Crystal record: Ta2RhAuCo2Cd2 (P-4m2)

This crystal was built from TaRhCoZn (I-4m2) by replacing Zn by Cd, then making a 1 + 1 superlattice of Rh and Au (001) planes.

How was it computed?
We optimised the atoms and lattice with plane-wave PBEsol in VASP, keeping the symmetry. We then ran r2SCAN (VASP) on the result.

Computing times, on virtual CPUs of a shared Intel Xeon server
Method | k-points | One run
PBEsol (VASP) | 8×8×5 | not given
r2SCAN (VASP) | 8×8×5 | not given
MS-B86bl (VASP) | 8×8×5 | not given
PBEsol+DMFT (w2dynamics) | 8×8×6 | 20 min on 8 CPUs
One run is the wall time to compute the 8-atom cell from scratch, at fixed geometry with those k-points, plus any analysis of its bands, orbitals and charges, which differs between methods. DMFT's k-points and times are for primitive cells, which can have fewer atoms, and one run covers its bands and all the iterations of its loop.

Optical values are for the mean permittivity over polarisations, from direct transitions, broadened by 0.1 eV or more, and lack excitons, local fields and phonons. They have a k-mesh of their own (12×12×8), which can leave them a few per cent off. Free electrons have Gaussian fillings of 0.2 eV here, and an assumed damping of 0.1 eV. In tests on known metals, the reflectance of orange or red light was typically 5 points off, but up to 30 in coloured ones such as copper and gold. In tests on known crystals, the index and extinction at 193 nm were typically 0.1 off, and at times 0.6. The density of states is a broadened average over interpolated bands, and can be 20% or more from the value at the Fermi level itself. The spins were started parallel, and another order may lie lower.

What does the calculation predict?
Formation energy (eV/atom): PBEsol gives −0.022
Spin moment per atom (μB): PBEsol gives 0.07, r2SCAN gives 0.29
Volume per atom (Å³): PBEsol gives 15.19
Reflectance at 589 nm (%): PBEsol gives 55.5
Refractive index at 589 nm: PBEsol gives 4.02
Extinction coefficient at 193 nm: PBEsol gives 1.96
Density of states within 0.4 eV of E_F (states/eV per atom): PBEsol gives 0.64, r2SCAN gives 0.55

It has no band gap in PBEsol, and the states at the Fermi level are mainly Co d and Ta d. The machine-learned potential SevenNet-l3i5 has no result, as it relaxes the crystal to another structure. Dynamical mean-field theory (PBEsol+DMFT in w2dynamics; U = 7.3 eV and J = 0.88 eV on Co d; U = 4.5 eV and J = 0.67 eV on Rh d) describes the paramagnet at 600 K. Such results depend on U and J. The paramagnet is a Fermi liquid. It has a mass enhancement of 1.6 and no large unscreened d moment.

Where are the atoms?
The crystal is tetragonal (P-4m2). Its primitive cell in extended XYZ format, in Å:
8
Lattice="0 -4.0941 0 -4.0941 0 0 0 0 -7.2491" pbc="T T T"
Co 0 -2.047 -5.437
Co -2.047 0 -1.812
Cd -2.047 -2.047 -0.018
Cd 0 0 -3.607
Au -2.047 0 -5.437
Rh 0 -2.047 -1.812
Ta 0 0 -0.119
Ta -2.047 -2.047 -3.506